Ca3HfZr2Bi6 (C2/m)

This crystal was built from CaZrBi2 (R-3m) by replacing 33.3% of the Zr by Hf in an ordered pattern.

How was it computed?
Our DFT code relaxed the cell in r2SCAN, with our DFT code's soft PAW datasets, plane waves to 500 eV, Gaussian smearing of 0.1 eV. That geometry also served for r2SCAN+SOC (our DFT code). A copy was also relaxed with the hybrid HSE06 (our DFT code) and PBEsol (our DFT code).

Computing times, on virtual CPUs of a shared Intel Xeon server
Method | k-points | One run
r2SCAN (our DFT code) | 6×6×5 | 3.3 min on 2 CPUs
PBEsol (our DFT code) | 6×6×5 | 4.6 min on 1 CPU
r2SCAN+SOC (our DFT code) | 6×6×5 | 6.2 min on 8 CPUs
OFR2 (VASP) | 6×6×5 | not given
HSE06 (our DFT code) | 6×6×5 | 2.3 min on 16 CPUs
One run is the wall time to compute the 12-atom cell from scratch, at fixed geometry with those k-points, plus any analysis of its bands, orbitals and charges, which differs between methods.

HSE06 tends to make a metal's bands too wide and its moments too large, so a GGA is often nearer to measurement. The density of states is a broadened average over interpolated bands, and can be 20% or more from the value at the Fermi level itself.

Where are the atoms?
Monoclinic, C2/m (No. 12), with a = 7.462 Å, b = 12.934 Å, c = 7.849 Å, β = 108.5°
Ca 4g (0, 0.1681, 0), 2b (0, 1/2, 0)
Hf 2c (0, 0, 1/2)
Zr 4h (0, 0.3337, 1/2)
Bi 8j (0.259, 0.3344, 0.272), 4i (0.255, 0, 0.271)

What does the calculation predict?
Formation energy (eV/atom): r2SCAN gives −0.696, HSE06 gives −0.665, PBEsol gives −0.565
Volume per atom (Å³): r2SCAN gives 29.94, HSE06 gives 29.80, PBEsol gives 28.82
Density of states within 0.4 eV of E_F (states/eV per atom): r2SCAN gives 0.26, HSE06 gives 0.20, PBEsol gives 0.33, r2SCAN+SOC gives 0.31

It has no band gap in r2SCAN, and the states at the Fermi level are mainly Zr d and Bi p. It has none in HSE06 either.

What is known of its stability?
At 0 K, r2SCAN finds no imaginary vibration at the zone centre.